Orthorhombic GdMn4Si2 from first principles

The starting structure is that of NdRe4Si2 (Pnnm), with Nd replaced by Gd, and Re replaced by Mn.

Method
VASP relaxed the atoms and the lattice in PBE+U, with PBE PAW potentials (Si, Mn_pv, Gd), a 520 eV cutoff, Gaussian smearing of 0.1 eV, U = 6 eV on Gd f and 4×2×7 k-points along the computed cell's own vectors. The spins are collinear and spin–orbit coupling is left out, so no moment has an orbital part. An atom's moment is the part within a sphere round it, so the atoms' moments needn't add up to the cell's. In a test, such moments on V to Ni lay typically 0.2 to 0.4 μB from measured ordered moments. In a test, a search of spin orders like the one below ended with antiparallel spins for three in four known antiferromagnets, and with parallel ones for seven in eight ferromagnets.

Computing times, on virtual CPUs of a shared server
Method | k-points | Work | Runs | Total CPU time
PBE+U (VASP) | 4×2×7 | 1 cell of 28 atoms, relaxed | 5 | 44 h
A total includes any relaxation, mostly from another method's geometry, and further runs for band edges, spin states, other properties or references, whose cells and meshes can differ.

The PBE+U formation energy is against the pure elements, each relaxed by the same method, and has no fitted corrections. In a test on known compounds, such values lay typically 0.05 eV per atom from measured enthalpies, and over 0.18 in one case of ten. It doesn't show whether the crystal is stable against other compounds.

Structure
The crystal is orthorhombic, Pnnm (No. 58), with a = 6.767 Å, b = 14.843 Å, c = 3.906 Å. These and the sites are of the conventional cell, and the computed one has 28 atoms.

Element | Site | Position | Spin moment in PBE+U (μB)
Si | 4g | 0.1815, 0.5282, 0 | 0.00
Si | 4g | 0.3193, 0.2744, 0 | −0.01
Mn | 4g | 0.1261, 0.0530, 0 | −0.02
Mn | 4g | 0.2836, 0.6822, 0 | −1.26
Mn | 4g | 0.4465, 0.4240, 0 | −0.06
Mn | 4g | 0.0106, 0.2027, 0 | 0.47
Gd | 4g | 0.5913, 0.1178, 0 | 6.90

Results
Property | Method and value
Net spin moment of the 28-atom cell | PBE+U gives 25.31 μB
Formation energy | PBE+U gives −0.430 eV/atom
Volume | PBE+U gives 14.01 Å³ per atom

In PBE+U the state given has antiparallel spins that don't cancel, and no gap or one of under 0.1 eV. Its spins started with sizes of 4 μB on Mn and 7 μB on Gd. The crystal was first relaxed from a start with the spin of Gd opposed to those of the 3d metals, and two other patterns of signs were then tried at that geometry. The first state is the one given. The nearest other had antiparallel spins that cancel, and lay 1 meV per atom of Gd or Mn above it. So small a difference leaves the true order open. The relaxation kept the symmetry of the atoms and their starting spins. Any distortions of under 0.02 Å were then averaged out.